Relaxed structures: BP

A uniaxial stress strained BP along [111]. Positive strain is tensile. The atoms and the rest of the lattice relaxed, so that the only stress is the imposed one.

BP (F-43m), relaxed in TPSS (VASP):
{"group": "F-43m", "cell": {"a": 4.545}, "sites": [["B", "4a", 0, 0, 0], ["P", "4d", 0.25, 0.25, 0.75]]}

BP (F-43m), -1% uniaxial strain along [111], relaxed in PBEsol (GPAW):
{"group": "R3m", "cell": {"a": 3.201, "c": 7.755}, "sites": [["B", "3a", 0, 0, 0.9996], ["P", "3a", 0, 0, 0.2504]]}

BP (F-43m), -1% uniaxial strain along [111], relaxed in PBE+D3(BJ) (VASP):
{"group": "R3m", "cell": {"a": 3.189, "c": 7.725}, "sites": [["B", "3a", 0, 0, 0.0004], ["P", "3a", 0, 0, 0.7496]]}

BP (F-43m), -1% uniaxial strain along [111], relaxed in TPSS (VASP):
{"group": "R3m", "cell": {"a": 3.216, "c": 7.793}, "sites": [["B", "3a", 0, 0, 0.0003], ["P", "3a", 0, 0, 0.7497]]}

BP (F-43m), -0.5% uniaxial strain along [111], relaxed in PBEsol (GPAW):
{"group": "R3m", "cell": {"a": 3.2, "c": 7.794}, "sites": [["B", "3a", 0, 0, 0.0002], ["P", "3a", 0, 0, 0.7498]]}

BP (F-43m), -0.5% uniaxial strain along [111], relaxed in PBE+D3(BJ) (VASP):
{"group": "R3m", "cell": {"a": 3.187, "c": 7.764}, "sites": [["B", "3a", 0, 0, 0.0002], ["P", "3a", 0, 0, 0.7498]]}

BP (F-43m), -0.5% uniaxial strain along [111], relaxed in TPSS (VASP):
{"group": "R3m", "cell": {"a": 3.215, "c": 7.833}, "sites": [["B", "3a", 0, 0, 0.9998], ["P", "3a", 0, 0, 0.2502]]}

BP (F-43m), -0.5% uniaxial strain along [111], relaxed in LDA (CP2K):
{"group": "R3m", "cell": {"a": 3.177, "c": 7.739}, "sites": [["B", "3a", 0, 0, 0.9998], ["P", "3a", 0, 0, 0.2502]]}

BP (F-43m), +0.5% uniaxial strain along [111], relaxed in PBEsol (GPAW):
{"group": "R3m", "cell": {"a": 3.196, "c": 7.873}, "sites": [["B", "3a", 0, 0, 0.9998], ["P", "3a", 0, 0, 0.7502]]}

BP (F-43m), +0.5% uniaxial strain along [111], relaxed in PBE+D3(BJ) (VASP):
{"group": "R3m", "cell": {"a": 3.184, "c": 7.842}, "sites": [["B", "3a", 0, 0, 0.9998], ["P", "3a", 0, 0, 0.7502]]}

BP (F-43m), +0.5% uniaxial strain along [111], relaxed in TPSS (VASP):
{"group": "R3m", "cell": {"a": 3.212, "c": 7.911}, "sites": [["B", "3a", 0, 0, 0.9999], ["P", "3a", 0, 0, 0.7501]]}

BP (F-43m), +0.5% uniaxial strain along [111], relaxed in LDA (CP2K):
{"group": "R3m", "cell": {"a": 3.174, "c": 7.816}, "sites": [["B", "3a", 0, 0, 0.9998], ["P", "3a", 0, 0, 0.7502]]}

BP (F-43m), +1% uniaxial strain along [111], relaxed in PBEsol (GPAW):
{"group": "R3m", "cell": {"a": 3.195, "c": 7.912}, "sites": [["B", "3a", 0, 0, 0.0003], ["P", "3a", 0, 0, 0.2497]]}

BP (F-43m), +1% uniaxial strain along [111], relaxed in PBE+D3(BJ) (VASP):
{"group": "R3m", "cell": {"a": 3.183, "c": 7.881}, "sites": [["B", "3a", 0, 0, 0.9997], ["P", "3a", 0, 0, 0.7503]]}

BP (F-43m), +1% uniaxial strain along [111], relaxed in TPSS (VASP):
{"group": "R3m", "cell": {"a": 3.211, "c": 7.951}, "sites": [["B", "3a", 0, 0, 0.0003], ["P", "3a", 0, 0, 0.2497]]}

BP (F-43m), +1% uniaxial strain along [111], other dimensions held, relaxed in PBEsol (GPAW):
{"group": "R3m", "cell": {"a": 3.198, "c": 7.912}, "sites": [["B", "3a", 0, 0, 0.0003], ["P", "3a", 0, 0, 0.2497]]}

BP (F-43m), +1% uniaxial strain along [111], other dimensions held, relaxed in PBE+D3(BJ) (VASP):
{"group": "R3m", "cell": {"a": 3.186, "c": 7.881}, "sites": [["B", "3a", 0, 0, 0.9997], ["P", "3a", 0, 0, 0.7503]]}

BP (F-43m), +1% uniaxial strain along [111], other dimensions held, relaxed in TPSS (VASP):
{"group": "R3m", "cell": {"a": 3.214, "c": 7.951}, "sites": [["B", "3a", 0, 0, 0.9997], ["P", "3a", 0, 0, 0.7503]]}

BP (F-43m), +1% uniaxial strain along [111], other dimensions held, relaxed in LDA (CP2K):
{"group": "R3m", "cell": {"a": 3.175, "c": 7.855}, "sites": [["B", "3a", 0, 0, 0.0003], ["P", "3a", 0, 0, 0.2497]]}
